Crystal record: TaW4GeSi9 (I4mm)

The starting structure is that of TaW4Si10 (I4/mmm), with 1/10 of the Si replaced by Ge in one ordered arrangement.

How was it computed?
VASP relaxed the cell in PBE, with PBE PAW potentials (Si, Ge_d, Ta_pv, W_sv), a 500 eV cutoff, Gaussian smearing of 0.1 eV. A copy was also relaxed with the machine-learned potential PET-OMAD-S.

Computing times, on virtual CPUs of a shared server
Method | k-points | One run
PBE (VASP) | 10×10×10 | 2.9 min on 12 CPUs
PET-OMAD-S | n/a | under 1 s on 1 CPU
One run is the wall time to compute the 15-atom cell from scratch, at fixed geometry with those k-points, plus any analysis of its bands, orbitals and charges, which differs between methods.

The density of states is a broadened average over interpolated bands, and can be 20% or more from the value at the Fermi level itself. The k-mesh alone can make changes of about 3% in the density of states, so its trend here is hardly resolved.

Where are the atoms?
The crystal is tetragonal (I4mm). Its primitive cell in extended XYZ format, in Å:
15
Lattice="-3.2495 0 0 0 -3.2495 0 -1.6248 1.6248 19.9646" pbc="T T T"
Si -3.25 0 18.577
Si -1.625 -1.625 14.63
Si -3.25 0 10.687
Si -3.25 0 2.67
Si -1.625 -1.625 17.243
Si -3.25 0 13.297
Si -1.625 -1.625 9.369
Si -3.25 0 5.275
Si -1.625 -1.625 1.342
Ge -1.625 -1.625 6.698
Ta -1.625 -1.625 19.944
W -3.25 0 15.917
W -1.625 -1.625 11.993
W -3.25 0 8.073
W -1.625 -1.625 4.002

What does the calculation predict?
Property | Method and value
Formation energy (eV/atom) | PBE gives −0.303, PET-OMAD-S gives −0.410
Volume per atom (Å³) | PBE gives 14.05, PET-OMAD-S gives 13.72
Bulk modulus (GPa) | PET-OMAD-S gives 203
Density of states within 0.4 eV of E_F (states/eV per atom) | PBE gives 0.20

It has no band gap in PBE, and the states at the Fermi level are mainly W d and Ta d.

What is known of its stability?
At 0 K, PET-OMAD-S finds no imaginary vibration in a supercell of 60 atoms.